Crystal record: Ba2OsN2 (I4/mmm)

Ba2OsN2 was derived from Ba2RuN2 (I4/mmm) by replacing Ru by Os.

How was it computed?
The geometry is from r2SCAN (VASP, 520 eV cutoff) under symmetry constraints. Values from the hybrid HSE06 (VASP), PBEsol (VASP) and the machine-learned potential PET-OMat-S follow a separate relaxation.

Computing times, on virtual CPUs of a shared AMD EPYC server
Method | k-points | One run
r2SCAN (VASP) | 10×10×10 | 3.9 min on 2 CPUs
PBEsol (VASP) | 10×10×10 | 1.7 min on 2 CPUs
mBEEF (VASP) | 10×10×10 | 4.1 min on 2 CPUs
HSE06 (VASP) | 4×4×4 | 4.7 min on 16 CPUs
ωB97X (VASP) | 4×4×4 | 9.9 min on 16 CPUs
PET-OMat-S | n/a | under 1 s on 1 CPU
One run is the wall time to compute the 5-atom cell from scratch, at fixed geometry with those k-points, plus any analysis of its bands, orbitals and charges, which differs between methods. Semilocal runs correct the energies, forces and stresses of HSE06 (VASP) and ωB97X (VASP) for a coarse k-mesh, and a single run's time leaves them out.

Spin-orbit coupling is left out of the properties listed below, though the crystal holds Os. The HSE06 k-mesh is coarse, which can put its gap about 0.1 eV off.

Where are the atoms?
The crystal is tetragonal (I4/mmm). Its primitive cell in extended XYZ format, in Å:
5
Lattice="0 -4.2053 0 -4.2053 0 0 2.1026 -2.1026 -6.4704" pbc="T T T"
N -2.103 -2.103 -4.649
N 0 -4.205 -1.822
Os 0 0 0
Ba -2.103 -2.103 -1.782
Ba 0 -4.205 -4.689

What does the calculation predict?
Band gap (eV): r2SCAN gives 0.34, HSE06 gives 1.01, PBEsol gives 0.06
Formation energy (eV/atom): r2SCAN gives −0.631, HSE06 gives −0.494, PBEsol gives −0.489, PET-OMat-S gives −0.451
Volume per atom (Å³): r2SCAN gives 22.88, HSE06 gives 22.80, PBEsol gives 22.03, PET-OMat-S gives 23.58
Bulk modulus (GPa): r2SCAN gives 64, PBEsol gives 65, PET-OMat-S gives 59
Harmonic-mean electron mass (m_e): r2SCAN gives 0.195, HSE06 gives 0.217
Harmonic-mean hole mass (m_e): r2SCAN gives 0.47

In r2SCAN the gap is direct; the valence edge is mainly Os d; the conduction edge is mainly Ba d. ωB97X typically makes a semiconductor's gap 4.2 eV too wide. The hybrid ωB97X in the program VASP disagrees on the band gap, giving 5.14 eV.

What is known of its stability?
At 0 K, PBEsol finds no imaginary vibration at the zone centre.